Relaxed structures: W2B

A uniaxial stress strained W2B along [100]. Positive strain is tensile. The atoms and the rest of the lattice relaxed, so that the only stress is the imposed one.

W2B (I4/mcm), relaxed in SCAN+rVV10 (VASP):
{"group": "I4/mcm", "cell": {"a": 5.529, "c": 4.741}, "sites": [["B", "4a", 0, 0, 0.25], ["W", "8h", 0.1702, 0.3298, 0.5]]}

W2B (I4/mcm), +1.5% uniaxial strain along [100], relaxed in r2SCAN (our DFT code):
{"group": "Ibam", "cell": {"a": 5.545, "b": 5.645, "c": 4.731}, "sites": [["B", "4a", 0, 0, 0.25], ["W", "8j", 0.1695, 0.3298, 0]]}

W2B (I4/mcm), +1.5% uniaxial strain along [100], relaxed in PBEsol (our DFT code):
{"group": "Ibam", "cell": {"a": 5.522, "b": 5.622, "c": 4.721}, "sites": [["B", "4a", 0, 0, 0.25], ["W", "8j", 0.1694, 0.3298, 0]]}

W2B (I4/mcm), +1.5% uniaxial strain along [100], relaxed in r2SCAN+SOC (our DFT code):
{"group": "Ibam", "cell": {"a": 5.547, "b": 5.649, "c": 4.724}, "sites": [["B", "4a", 0, 0, 0.25], ["W", "8j", 0.1693, 0.3298, 0]]}

W2B (I4/mcm), +1.5% uniaxial strain along [100], relaxed in SCAN+rVV10 (VASP):
{"group": "Ibam", "cell": {"a": 5.511, "b": 5.611, "c": 4.715}, "sites": [["B", "4a", 0, 0, 0.25], ["W", "8j", 0.1698, 0.3295, 0]]}

W2B (I4/mcm), +1.5% uniaxial strain along [100], relaxed in HSE06 (our DFT code):
{"group": "Ibam", "cell": {"a": 5.525, "b": 5.631, "c": 4.73}, "sites": [["B", "4a", 0, 0, 0.25], ["W", "8j", 0.1692, 0.3299, 0]]}

W2B (I4/mcm), +3% uniaxial strain along [100], relaxed in r2SCAN (our DFT code):
{"group": "Ibam", "cell": {"a": 5.525, "b": 5.729, "c": 4.709}, "sites": [["B", "4a", 0, 0, 0.25], ["W", "8j", 0.1689, 0.3293, 0]]}

W2B (I4/mcm), +3% uniaxial strain along [100], relaxed in PBEsol (our DFT code):
{"group": "Ibam", "cell": {"a": 5.501, "b": 5.705, "c": 4.698}, "sites": [["B", "4a", 0, 0, 0.25], ["W", "8j", 0.1688, 0.3295, 0]]}

W2B (I4/mcm), +3% uniaxial strain along [100], relaxed in r2SCAN+SOC (our DFT code):
{"group": "Ibam", "cell": {"a": 5.529, "b": 5.732, "c": 4.701}, "sites": [["B", "4a", 0, 0, 0.25], ["W", "8j", 0.1687, 0.3295, 0]]}

W2B (I4/mcm), +3% uniaxial strain along [100], relaxed in SCAN+rVV10 (VASP):
{"group": "Ibam", "cell": {"a": 5.489, "b": 5.694, "c": 4.693}, "sites": [["B", "4a", 0, 0, 0.25], ["W", "8j", 0.1693, 0.3289, 0]]}

W2B (I4/mcm), +3% uniaxial strain along [100], relaxed in HSE06 (our DFT code):
{"group": "Ibam", "cell": {"a": 5.505, "b": 5.714, "c": 4.71}, "sites": [["B", "4a", 0, 0, 0.25], ["W", "8j", 0.1689, 0.3293, 0]]}

W2B (I4/mcm), +4.5% uniaxial strain along [100], relaxed in r2SCAN (our DFT code):
{"group": "Ibam", "cell": {"a": 5.505, "b": 5.812, "c": 4.687}, "sites": [["B", "4a", 0, 0, 0.25], ["W", "8j", 0.1684, 0.3287, 0]]}

W2B (I4/mcm), +4.5% uniaxial strain along [100], relaxed in PBEsol (our DFT code):
{"group": "Ibam", "cell": {"a": 5.482, "b": 5.788, "c": 4.676}, "sites": [["B", "4a", 0, 0, 0.25], ["W", "8j", 0.1682, 0.3289, 0]]}

W2B (I4/mcm), +4.5% uniaxial strain along [100], relaxed in LDA (VASP):
{"group": "Ibam", "cell": {"a": 5.454, "b": 5.759, "c": 4.65}, "sites": [["B", "4a", 0, 0, 0.25], ["W", "8j", 0.1682, 0.3289, 0]]}

W2B (I4/mcm), +4.5% uniaxial strain along [100], relaxed in r2SCAN+SOC (our DFT code):
{"group": "Ibam", "cell": {"a": 5.513, "b": 5.816, "c": 4.677}, "sites": [["B", "4a", 0, 0, 0.25], ["W", "8j", 0.1681, 0.3292, 0]]}

W2B (I4/mcm), +4.5% uniaxial strain along [100], relaxed in SCAN+rVV10 (VASP):
{"group": "Ibam", "cell": {"a": 5.468, "b": 5.777, "c": 4.671}, "sites": [["B", "4a", 0, 0, 0.25], ["W", "8j", 0.1687, 0.3283, 0]]}

W2B (I4/mcm), +4.5% uniaxial strain along [100], relaxed in HSE06 (our DFT code):
{"group": "Ibam", "cell": {"a": 5.492, "b": 5.798, "c": 4.683}, "sites": [["B", "4a", 0, 0, 0.25], ["W", "8j", 0.1687, 0.3288, 0]]}

W2B (I4/mcm), +4.5% uniaxial strain along [100], other dimensions held, relaxed in r2SCAN (our DFT code):
{"group": "Ibam", "cell": {"a": 5.562, "b": 5.812, "c": 4.756}, "sites": [["B", "4a", 0, 0, 0.25], ["W", "8j", 0.169, 0.3287, 0]]}

W2B (I4/mcm), +4.5% uniaxial strain along [100], other dimensions held, relaxed in PBEsol (our DFT code):
{"group": "Ibam", "cell": {"a": 5.539, "b": 5.788, "c": 4.746}, "sites": [["B", "4a", 0, 0, 0.25], ["W", "8j", 0.1688, 0.3288, 0]]}

W2B (I4/mcm), +4.5% uniaxial strain along [100], other dimensions held, relaxed in r2SCAN+SOC (our DFT code):
{"group": "Ibam", "cell": {"a": 5.566, "b": 5.816, "c": 4.748}, "sites": [["B", "4a", 0, 0, 0.25], ["W", "8j", 0.1687, 0.3289, 0]]}

W2B (I4/mcm), +4.5% uniaxial strain along [100], other dimensions held, relaxed in SCAN+rVV10 (VASP):
{"group": "Ibam", "cell": {"a": 5.528, "b": 5.777, "c": 4.741}, "sites": [["B", "4a", 0, 0, 0.25], ["W", "8j", 0.1694, 0.3283, 0]]}

W2B (I4/mcm), +4.5% uniaxial strain along [100], other dimensions held, relaxed in HSE06 (our DFT code):
{"group": "Ibam", "cell": {"a": 5.548, "b": 5.798, "c": 4.75}, "sites": [["B", "4a", 0, 0, 0.25], ["W", "8j", 0.169, 0.3289, 0]]}
